Relaxed structures: K2S3

A uniaxial stress strained K2S3 along [100]. Positive strain is tensile. The atoms and the rest of the lattice relaxed, so that the only stress is the imposed one.

K2S3 (Cmc21), relaxed in PBEsol (VASP):
{"group": "Cmc2_1", "cell": {"a": 7.168, "b": 10.009, "c": 7.294}, "sites": [["K", "4a", 0, 0.1026, 0.1137], ["K", "4a", 0, 0.4191, 0.342], ["S", "4a", 0, 0.2034, 0.6597], ["S", "8b", 0.2328, 0.1605, 0.4969]]}

K2S3 (Cmc21), +0.8% uniaxial strain along [100], relaxed in PBEsol (VASP):
{"group": "Cmc2_1", "cell": {"a": 7.225, "b": 9.974, "c": 7.285}, "sites": [["K", "4a", 0, 0.1028, 0.1132], ["K", "4a", 0, 0.4204, 0.3413], ["S", "4a", 0, 0.2041, 0.6602], ["S", "8b", 0.231, 0.161, 0.4973]]}

K2S3 (Cmc21), +1.6% uniaxial strain along [100], relaxed in PBEsol (VASP):
{"group": "Cmc2_1", "cell": {"a": 7.283, "b": 9.939, "c": 7.278}, "sites": [["K", "4a", 0, 0.103, 0.1127], ["K", "4a", 0, 0.4216, 0.3407], ["S", "4a", 0, 0.2048, 0.6606], ["S", "8b", 0.2293, 0.1615, 0.4976]]}

K2S3 (Cmc21), +2.4% uniaxial strain along [100], relaxed in PBEsol (VASP):
{"group": "Cmc2_1", "cell": {"a": 7.34, "b": 9.9, "c": 7.271}, "sites": [["K", "4a", 0, 0.1033, 0.1124], ["K", "4a", 0, 0.4229, 0.34], ["S", "4a", 0, 0.2056, 0.661], ["S", "8b", 0.2276, 0.1621, 0.4979]]}

K2S3 (Cmc21), +2.4% uniaxial strain along [100], other dimensions held, relaxed in PBEsol (VASP):
{"group": "Cmc2_1", "cell": {"a": 7.34, "b": 10.009, "c": 7.294}, "sites": [["K", "4a", 0, 0.1037, 0.1113], ["K", "4a", 0, 0.4201, 0.342], ["S", "4a", 0, 0.2033, 0.6602], ["S", "8b", 0.228, 0.1607, 0.4979]]}
